Computed properties of Ba2LuO3Br (P4/nmm)

Ba2LuO3Br was built from Ba2InO3Br (P4/nmm) by replacing In by Lu.

How was it computed?
The DFT code relaxed the cell in r2SCAN, with the DFT code's soft PAW datasets, plane waves to 500 eV, Gaussian smearing of 0.02 eV. That geometry also served for the hybrid HSE06. A copy was also relaxed with PBEsol.

Computing times, on virtual CPUs of a shared AMD EPYC server
Method | k-points | One run
r2SCAN | 6×6×2 | 67 s on 1 CPU
PBEsol | 6×6×2 | 32 s on 1 CPU
r2SCAN+D3(BJ) | 6×6×2 | 49 s on 1 CPU
DD-r2SCANH | 3×3×1 | 72 s on 1 CPU
HSE06 | 4×4×1 | 61 s on 1 CPU
One run is the wall time to compute the 14-atom cell from scratch, at fixed geometry with those k-points, plus any analysis of its bands, orbitals and charges, which differs between methods. One run of DD-r2SCANH leaves out the run for its permittivity. Semilocal runs correct the energies, forces and stresses of HSE06 for a coarse k-mesh, and a single run's time leaves them out.

The formation energy's elemental references include the Br2 molecule. The HSE06 k-mesh is coarse, which can put its gap about 0.05 eV off.

Where are the atoms?
{"space_group": "P4/nmm (No. 129, origin choice 1)", "abc_angstrom": [4.352, 4.352, 15.319], "angles": [90, 90, 90], "sites": [["O", "2c", 0, 0.5, 0.0733], ["O", "4f", 0, 0, 0.2301], ["Br", "2c", 0, 0.5, 0.422], ["Lu", "2c", 0, 0.5, 0.2091], ["Ba", "2c", 0.5, 0, 0.0922], ["Ba", "2c", 0.5, 0, 0.3394]]}

What does the calculation predict?
Band gap (eV): r2SCAN gives 3.65, HSE06 gives 4.88, PBEsol gives 3.19
Formation energy (eV/atom): r2SCAN gives −3.216, PBEsol gives −2.999
Volume per atom (Å³): r2SCAN gives 20.72, PBEsol gives 20.08
Mean static permittivity: r2SCAN gives 23.6
Bulk modulus (GPa): PBEsol gives 63

In r2SCAN the gap is direct; the valence edge is mainly O p and Lu f; the conduction edge is mainly Ba d.

What is known of its stability?
At 0 K, r2SCAN finds no imaginary vibration at the zone centre, though the machine-learned potential MACE-MPA-0+D3(BJ) finds it unstable, with imaginary vibration in a supercell of 56 atoms (down to 52i cm⁻¹).